Relaxed structures: RuNiSi2

Films of RuNiSi2 with (100) faces were cut to different thicknesses. Each has the bulk's composition, and bare surfaces. The in-plane lattice was held at the bulk's, and all atoms relaxed.

The (100) surface of RuNiSi2 (P21), 4.6 Å film, relaxed in PBEsol (VASP):
8
Lattice="4.5599 0 0 0 4.6025 0 0 0 16.7112" pbc="T T F"
Si 1.388 1.62 6.689
Ru 0.693 3.944 6.824
Si 3.625 0.708 7.719
Ni 2.943 2.933 7.796
Ni 1.615 0.631 8.915
Si 0.933 3.01 8.992
Ru 3.865 1.643 9.887
Si 3.17 3.921 10.022

The (100) surface of RuNiSi2 (P21), 9.1 Å film, relaxed in PBEsol (VASP):
16
Lattice="4.5599 0 0 0 4.6025 0 0 0 21.2706" pbc="T T F"
Si 1.432 1.672 6.604
Ru 0.751 4 6.721
Si 3.702 0.691 7.785
Ni 2.919 2.956 7.935
Ni 1.657 0.636 8.848
Si 0.723 3.028 8.802
Ru 3.88 1.586 10.063
Si 2.982 3.842 10.226
Si 1.575 1.541 11.045
Ru 0.677 3.887 11.208
Ni 2.899 2.937 12.423
Si 3.834 0.727 12.469
Ni 1.637 0.655 13.335
Si 0.854 2.992 13.485
Ru 3.806 1.698 14.55
Si 3.124 3.973 14.667

The (100) surface of RuNiSi2 (P21), 13.7 Å film, relaxed in PBEsol (VASP):
24
Lattice="4.5599 0 0 0 4.6025 0 0 0 25.8299" pbc="T T F"
Si 1.419 1.675 6.619
Ru 0.733 4.005 6.716
Si 3.691 0.697 7.792
Ni 2.909 2.964 7.923
Si 0.713 3.039 8.798
Ni 1.641 0.64 8.856
Ru 3.876 1.597 10.064
Si 2.985 3.849 10.22
Si 1.587 1.565 11.053
Ru 0.69 3.912 11.189
Si 3.789 0.707 12.455
Ni 2.933 2.967 12.47
Ni 1.622 0.665 13.36
Si 0.766 3.009 13.375
Ru 3.865 1.611 14.641
Si 2.968 3.866 14.777
Si 1.57 1.547 15.61
Ru 0.679 3.899 15.766
Si 3.842 0.738 17.032
Ni 2.914 2.941 16.974
Ni 1.646 0.663 17.907
Si 0.864 2.998 18.038
Ru 3.821 1.703 19.113
Si 3.136 3.976 19.211
